Computed properties of Na2MgSnBr6 (R3)

Na2MgSnBr6 was modelled from Na2CaSnBr6 (R3) by replacing Ca by Mg.

We optimised the atoms and lattice with plane-wave r2SCAN in our DFT code, keeping the symmetry. We then ran the hybrid HSE06 (our DFT code) on the result. For comparison we relaxed it with PBEsol (our DFT code) and r2SCAN+SOC (our DFT code).

Computing times, on virtual CPUs of a shared AMD EPYC server
Method | k-points | One run
r2SCAN (our DFT code) | 5×5×5 | 89 s on 1 CPU
PBEsol (our DFT code) | 5×5×5 | 44 s on 1 CPU
HLE17 (VASP) | 5×5×5 | not given
r2SCAN+SOC (our DFT code) | 5×5×5 | 91 s on 2 CPUs
revM11 (VASP) | 3×3×3 | not given
HSE06 (our DFT code) | 3×3×3 | 72 s on 1 CPU
One run is the wall time to compute the 10-atom cell from scratch, at fixed geometry with those k-points, plus any analysis of its bands, orbitals and charges, which differs between methods.

The formation energy's elemental references include the Br2 molecule.

Property | r2SCAN | HSE06 | PBEsol | r2SCAN+SOC
Band gap (eV) | 3.46 | 3.86 | 2.95 | 3.37
Formation energy (eV/atom) | −1.557 | n/a | −1.407 | −1.551
Volume per atom (Å³) | 29.82 | n/a | 29.35 | 29.83
Mean static permittivity | 14.1 | n/a | 12.6 | n/a
Bulk modulus (GPa) | n/a | n/a | 25 | n/a
Harmonic-mean electron mass (m_e) | 0.855 | n/a | 0.780 | 0.949
Harmonic-mean hole mass (m_e) | 3.40 | n/a | 2.97 | 3.56

In r2SCAN the gap is indirect; the valence edge is mainly Br p and Sn s. revM11 typically makes a semiconductor's gap 4.3 eV too wide. The hybrid revM11 in the program VASP disagrees on the band gap, giving 8.54 eV. Local-orbital vdW-DF in the program SIESTA disagrees on the volume per atom, giving 32.16 Å³.

At 0 K, r2SCAN finds no imaginary vibration at the zone centre.

Trigonal, R3 (No. 146, hexagonal axes), with a = 7.261 Å, c = 19.594 Å
Na 3a (0, 0, 0.0022), 3a (0, 0, 0.4946)
Mg 3a (0, 0, 0.6925)
Br 9b (0.3421, 0.3085, 0.0966), 9b (0.0427, 0.3672, 0.2710)
Sn 3a (0, 0, 0.1963)

Na has 6 Br at 2.91 to 3.04 Å; Mg has 6 Br at 2.66 to 2.75 Å; Sn has 6 Br at 2.92 to 3.07 Å.